NiGa2Se4 (I-4)

NiGa2Se4 was modelled from MnGa2Se4 (I-4) by replacing Mn by Ni.

PBEsol: plane-wave DFT (our DFT code), gave the structure
PET-OMat-S: machine-learned potential, relaxed for itself
r2SCAN: meta-GGA DFT (VASP), at the PBEsol geometry
HSE06: hybrid DFT (our DFT code), at the PBEsol geometry

Computing times, on virtual CPUs of a shared AMD EPYC server
Method | k-points | One run
PBEsol (our DFT code) | 9×9×9 | 3.4 min on 1 CPU
r2SCAN (VASP) | 9×9×9 | not given
HSE06 (our DFT code) | 9×9×9 | 2.3 min on 16 CPUs
PET-OMat-S | n/a | under 1 s on 1 CPU
PBEsol+DMFT (w2dynamics) | 8×8×8 | not given
One run is the wall time to compute the 7-atom cell from scratch, at fixed geometry with those k-points, plus any analysis of its bands, orbitals and charges, which differs between methods. DMFT's k-points and times are for primitive cells, which can have fewer atoms, and one run covers its bands and all the iterations of its loop.

The density of states is a broadened average over interpolated bands, and can be 20% or more from the value at the Fermi level itself. Bulk NiGa2Se4 was computed with parallel spins. At its relaxed geometry under PBEsol, the lower of two antiparallel starts ends within 15 meV per magnetic atom, so the true order is left open.

Property | Method and value
Formation energy (eV/atom) | PBEsol gives −0.392, PET-OMat-S gives −0.406
Spin moment per atom (μB) | PBEsol gives 0.21, r2SCAN gives 0.29, HSE06 gives 0.29
Volume per atom (Å³) | PBEsol gives 22.24, PET-OMat-S gives 24.13
Bulk modulus (GPa) | PET-OMat-S gives 33
Density of states at E_F (states/eV per atom) | PBEsol gives 0.69, r2SCAN gives 0.53

It has no band gap in PBEsol, and the states at the Fermi level are mainly Ni d and Se p. VdW-DF2 in the program VASP disagrees on the volume per atom, giving 26.28 Å³. Dynamical mean-field theory (PBEsol+DMFT in w2dynamics; U = 8.5 eV and J = 0.93 eV on Ni d; a static U of 3 eV on Se p) describes the paramagnet at 600 K. Such results depend on U and J, and some true Mott insulators stay metals. The paramagnet is a Fermi liquid. It has a mass enhancement of 1.7 and no large unscreened d moment.

At 0 K, PET-OMat-S finds no imaginary vibration in a supercell of 56 atoms.

The crystal is tetragonal, I-4 (No. 82), with a = 5.356 Å, c = 10.852 Å. Its sites are Ni 2a (0, 0, 0); Ga 2b (0, 0, 1/2), 2d (1/2, 0, 1/4); Se 8g (0.238, 0.282, 0.3693).